Relaxed structures: YAu3Ga2

One point defect at a time was put into YAu3Ga2: Ga vacancy (next to 5 Au); Y-on-Au antisite (next to 3 Au, 5 Ga and 2 Y); Ga interstitial. The perfect cell has 24 atoms. Its lattice was held, and the atoms relaxed.

YAu3Ga2 (P-1), relaxed in PBEsol:
{"group": "P-1", "cell": {"a": 4.419, "b": 6.569, "c": 8.201, "alpha": 104.56, "beta": 105.63, "gamma": 90.0}, "sites": [["Au", "2i", 0.066, 0.6935, 0.1314], ["Au", "2i", 0.3099, 0.061, 0.6195], ["Au", "2i", 0.3622, 0.5036, 0.724], ["Ga", "2i", 0.2284, 0.6699, 0.4572], ["Ga", "2i", 0.4883, 0.1941, 0.9769], ["Y", "2i", 0.1205, 0.1738, 0.2409]]}

A neutral Ga vacancy (next to 5 Au) in YAu3Ga2 (P-1), 24-atom cell, relaxed in PBEsol:
23
Lattice="-1.7845 4.419 6.3223 -1.7845 -4.419 6.3223 7.8977 -2.2095 0.0868" pbc="T T T"
Y 1.626 0.002 1.306
Au 6.395 -2.213 2.072
Ga 3.698 -2.192 2.163
Au 1.22 -2.318 3.114
Au 4.759 -0.016 3.24
Au 0.078 -0.001 4.356
Ga -1.252 -2.105 5.028
Ga -1.263 2.11 4.974
Y 4.436 -2.167 5.339
Au 1.349 -2.178 5.927
Au 1.338 2.177 5.925
Au 2.956 0.018 6.731
Au 2.96 -4.438 6.754
Y -0.152 -0.004 7.371
Ga 5.548 -4.396 7.538
Ga 5.529 -0.026 7.529
Ga 1.929 -2.221 8.475
Au 4.596 -2.208 8.49
Au -0.562 -2.105 9.443
Au 3.027 0.023 9.59
Ga 0.618 -0.006 10.57
Au -2.027 0.002 10.946
Y 2.722 -2.252 11.62

A neutral Y-on-Au antisite (next to 3 Au, 5 Ga and 2 Y) in YAu3Ga2 (P-1), 24-atom cell, relaxed in PBEsol:
24
Lattice="-1.7845 4.419 6.3223 -1.7845 -4.419 6.3223 7.8977 -2.2095 0.0868" pbc="T T T"
Y 1.547 -0.045 1.105
Au 6.331 -2.277 1.789
Ga 3.715 -2.076 2.046
Y 5.441 -0.008 3.34
Au 1.578 -2.082 3.5
Ga 2.367 0.275 4.194
Au -0.461 0.174 4.427
Y 4.46 -2.657 4.993
Ga -0.877 -2.202 5.167
Au 1.382 2.057 5.931
Ga -1.363 2.185 5.872
Au 1.489 -1.933 6.239
Au 3.804 -0.039 6.226
Au 2.828 -4.416 6.817
Ga 5.569 -4.428 7.344
Y -0.187 0.057 7.595
Au 4.409 -2.219 7.951
Ga -2.298 2.128 8.409
Ga 1.716 -2.471 8.67
Au 2.732 -0.094 8.979
Au -0.867 -2.184 9.418
Au -2.349 -0.125 10.569
Ga 0.354 -0.105 10.626
Y 2.726 -1.82 11.482

A neutral Ga interstitial in YAu3Ga2 (P-1), 24-atom cell, relaxed in PBEsol:
25
Lattice="-1.7845 4.419 6.3223 -1.7845 -4.419 6.3223 7.8977 -2.2095 0.0868" pbc="T T T"
Y 1.608 -0.029 1.263
Au 6.355 -2.259 2.035
Ga 3.722 -2.05 2.295
Au 1.363 -2.167 3.336
Au 4.998 -0.017 3.432
Ga 6.64 -4.345 3.573
Ga 2.534 -0.016 4.328
Au -0.133 -0.041 4.665
Ga -1.078 2.218 5.177
Y 4.662 -2.329 5.324
Ga -0.998 -2.198 5.91
Au 1.539 -2.205 6.185
Au 1.429 2.171 6.189
Au 3.173 0.01 6.739
Au 3.143 -4.445 6.949
Ga 5.707 -0.011 7.468
Y -0.139 0.006 7.724
Ga 5.553 -4.366 8.072
Au 4.463 -2.103 8.372
Ga 1.846 -2.429 8.655
Au 2.432 -0.036 9.406
Au -0.491 -2.258 9.755
Au -2.038 0.068 10.824
Ga 0.486 0.002 10.942
Y 2.845 -2.102 11.644
